Relaxed structures: AuPO4

The amount of Se in AuPO4 was varied, by putting it in place of one O atom (site 2 of 2) in cells of 36, 24 and 12 atoms. In each cell the atoms and the lattice relaxed.

Se substituting for O (site 2 of 2) in AuPO4 (C2/c), 4.17% Se, relaxed in PBEsol:
36
Lattice="-1.0816 0.1105 7.5522 7.5129 0.0896 -0.1226 3.8659 9.7447 0.0883" pbc="T T T"
Au 5.714 4.96 0.05
Au 2.023 1.717 0.09
O 7.653 1.36 0.473
O 7.557 7.908 0.645
O 3.863 4.704 0.696
O 9.727 9.476 1.39
P 7.187 0.464 1.648
O 6.009 6.141 1.611
O 2.25 3.02 1.708
P 7.273 7.004 1.876
P 3.524 3.844 1.953
O 4.837 3.037 2.225
O 8.585 6.229 2.163
O 4.747 9.182 2.159
O 6.871 1.314 2.911
O 6.916 7.862 3.129
O 3.269 4.777 3.182
Au 5.104 1.748 3.692
Au 5.046 8.032 3.741
Au 1.438 5.009 3.876
O 7.11 5.296 4.444
O 3.166 8.249 4.38
O 3.357 2.185 4.509
O 5.347 0.443 5.167
O 5.394 6.897 5.337
O 1.806 3.912 5.481
P 2.934 9.187 5.608
Se 1.035 0.398 5.741
P 6.743 6.186 5.661
P 3.089 3.082 5.752
O 7.969 7.101 5.92
O 4.38 3.891 6.025
O 6.475 5.352 6.944
O 2.639 8.412 6.919
O 2.79 2.236 7.026
Au 8.304 8.29 7.476

Se substituting for O (site 2 of 2) in AuPO4 (C2/c), 4.17% Se, relaxed in r2SCAN:
36
Lattice="-1.0513 0.1258 7.6216 7.5676 0.0987 -0.0857 3.9099 9.499 0.1343" pbc="T T T"
Au 2.033 1.689 0.11
Au 5.782 4.834 0.091
O 7.702 1.371 0.539
O 3.915 4.634 0.737
O 7.615 7.752 0.718
O 9.827 9.243 1.487
P 7.237 0.47 1.699
O 6.1 5.974 1.684
O 2.309 2.964 1.759
P 7.342 6.852 1.944
P 3.573 3.79 1.994
O 8.649 6.084 2.223
O 4.766 8.919 2.208
O 4.871 2.976 2.264
O 6.929 1.303 2.966
O 3.328 4.726 3.212
O 6.98 7.696 3.193
Au 5.157 1.72 3.759
Au 5.104 7.808 3.817
Au 1.495 4.913 3.935
O 3.226 8.002 4.496
O 3.408 2.146 4.593
O 7.216 5.147 4.557
O 5.419 0.439 5.26
O 5.491 6.717 5.44
O 1.911 3.891 5.581
P 2.984 8.933 5.715
Se 1.019 0.433 5.79
P 3.162 3.027 5.841
P 6.839 6.025 5.766
O 8.035 6.967 6.021
O 4.458 3.81 6.113
O 6.585 5.199 7.048
O 2.696 8.166 7.019
O 2.846 2.187 7.104
Au 8.403 8.106 7.614

Se substituting for O (site 2 of 2) in AuPO4 (C2/c), 4.17% Se, relaxed in HSE06:
36
Lattice="-1.0569 0.1272 7.642 7.5285 0.0916 -0.0971 3.877 9.7722 0.1247" pbc="T T T"
Au 2.019 1.732 0.105
Au 5.734 4.973 0.081
O 7.69 1.348 0.553
O 7.612 7.915 0.73
O 3.909 4.701 0.762
O 9.781 9.476 1.434
O 6.062 6.14 1.632
P 7.199 0.447 1.695
O 2.301 3.008 1.732
P 7.296 7.009 1.935
P 3.544 3.846 1.998
O 4.723 9.183 2.248
O 4.833 3.038 2.307
O 8.579 6.224 2.254
O 6.848 1.291 2.936
O 3.26 4.784 3.2
O 6.91 7.868 3.161
Au 5.123 1.759 3.76
Au 5.074 8.054 3.818
Au 1.463 5.035 3.939
O 3.231 8.299 4.513
O 3.424 2.232 4.627
O 7.185 5.348 4.581
O 5.39 0.455 5.218
O 5.467 6.954 5.411
O 1.879 3.974 5.54
P 2.953 9.235 5.712
Se 1.003 0.482 5.816
P 3.126 3.126 5.846
P 6.785 6.235 5.771
O 7.979 7.162 6.067
O 4.393 3.934 6.158
O 6.49 5.399 7.03
O 2.64 8.46 6.999
O 2.784 2.279 7.092
Au 8.351 8.325 7.618

Se substituting for O (site 2 of 2) in AuPO4 (C2/c), 6.25% Se, relaxed in PBEsol:
24
Lattice="0.0964 6.7233 0.117 -7.3908 -0.1223 0.1623 2.5432 -3.1706 7.427" pbc="T T T"
Au -5.55 1.609 0.174
Au -1.694 5.089 0.21
O 0.012 1.447 0.724
O -3.537 4.556 0.757
O -1.704 -0.206 1.602
O -5.159 2.825 1.711
P -0.373 0.504 1.9
P -3.917 3.715 2.001
O -6.529 -0.558 2.262
O -2.612 2.962 2.395
O -0.56 1.34 3.206
O -4.321 4.632 3.198
Au 1.245 5.048 3.733
Au -2.35 1.736 3.923
O -0.699 -1.403 4.325
O -4.125 2.152 4.675
O 1.567 3.895 5.324
O -2.087 0.457 5.42
P -0.886 -0.512 5.594
Se 1.108 0.352 5.866
P -4.474 3.095 5.856
O -3.264 4.03 6.11
O -1.177 -1.318 6.886
O -4.728 2.31 7.175

Se substituting for O (site 2 of 2) in AuPO4 (C2/c), 6.25% Se, relaxed in r2SCAN:
24
Lattice="0.1012 6.7014 0.1292 -7.3691 -0.1275 0.176 2.5197 -3.145 7.4463" pbc="T T T"
Au -5.533 1.597 0.191
Au -1.686 5.076 0.222
O 0.005 1.458 0.738
O -3.536 4.544 0.779
O -1.704 -0.186 1.606
O -5.127 2.804 1.738
P -0.38 0.518 1.905
P -3.905 3.71 2.021
O -6.533 -0.56 2.271
O -2.605 2.966 2.415
O -0.555 1.344 3.208
O -4.313 4.621 3.209
Au 1.229 5.024 3.741
Au -2.338 1.742 3.951
O -0.713 -1.397 4.358
O -4.109 2.154 4.721
O 1.559 3.883 5.343
O -2.074 0.458 5.454
P -0.895 -0.522 5.625
Se 1.091 0.355 5.902
P -4.466 3.089 5.893
O -3.279 4.041 6.141
O -1.181 -1.329 6.907
O -4.717 2.316 7.208

Se substituting for O (site 2 of 2) in AuPO4 (C2/c), 6.25% Se, relaxed in HSE06:
24
Lattice="0.0988 6.765 0.1383 -7.3908 -0.1249 0.1466 2.5596 -3.1676 7.5096" pbc="T T T"
Au -5.547 1.611 0.173
Au -1.699 5.13 0.222
O 0.049 1.447 0.777
O -3.513 4.554 0.798
O -1.683 -0.207 1.585
O -5.115 2.804 1.701
P -0.374 0.498 1.919
P -3.914 3.718 2.021
O -6.564 -0.583 2.29
O -2.633 2.971 2.455
O -0.588 1.331 3.207
O -4.353 4.637 3.184
Au 1.253 5.081 3.783
Au -2.335 1.759 3.971
O -0.649 -1.374 4.414
O -4.061 2.211 4.782
O 1.617 3.96 5.368
O -2.044 0.485 5.454
P -0.872 -0.49 5.662
P -4.454 3.155 5.929
Se 1.097 0.408 5.957
O -3.281 4.106 6.22
O -1.194 -1.306 6.923
O -4.746 2.374 7.226

Se substituting for O (site 2 of 2) in AuPO4 (C2/c), 12.5% Se, relaxed in PBEsol (doubtful):
12
Lattice="3.5308 -3.4129 -0.1509 3.7941 3.745 0.0347 -1.0495 0.1879 7.5596" pbc="T T T"
Au 5.482 -1.457 -0.022
O 3.646 -2.023 0.541
O 5.684 0.056 1.424
P 3.196 -2.939 1.71
O 0.911 -0.427 2.16
O 2.939 -2.066 2.988
Au 4.933 2.078 3.715
O 3.117 2.459 4.445
O 5.203 0.87 5.281
P 2.925 3.401 5.673
Se 1.101 0.581 5.886
O 2.703 2.66 7.021

Se substituting for O (site 2 of 2) in AuPO4 (C2/c), 12.5% Se, relaxed in r2SCAN:
12
Lattice="3.4449 -3.4857 -0.1956 3.7238 3.8494 0.0075 -1.1015 0.2105 7.5672" pbc="T T T"
Au 5.358 -1.479 -0.079
O 3.532 -2.094 0.492
O 5.516 0.091 1.335
P 3.086 -3.008 1.651
O 0.87 -0.434 2.144
O 2.844 -2.143 2.925
Au 4.794 2.153 3.662
O 3.011 2.6 4.44
O 5.043 0.934 5.233
P 2.825 3.519 5.67
Se 1.061 0.608 5.923
O 2.6 2.774 7.002

Se substituting for O (site 2 of 2) in AuPO4 (C2/c), 12.5% Se, relaxed in HSE06:
12
Lattice="3.5207 -3.4531 -0.1621 3.7886 3.7934 0.0683 -1.0243 0.2332 7.669" pbc="T T T"
Au 5.464 -1.471 -0.01
O 3.66 -2.076 0.581
O 5.701 0.036 1.439
P 3.186 -2.993 1.723
O 0.885 -0.444 2.218
O 2.899 -2.116 2.975
Au 4.938 2.121 3.79
O 3.186 2.569 4.592
O 5.24 0.931 5.347
P 2.943 3.501 5.796
Se 1.091 0.682 6.001
O 2.684 2.756 7.116
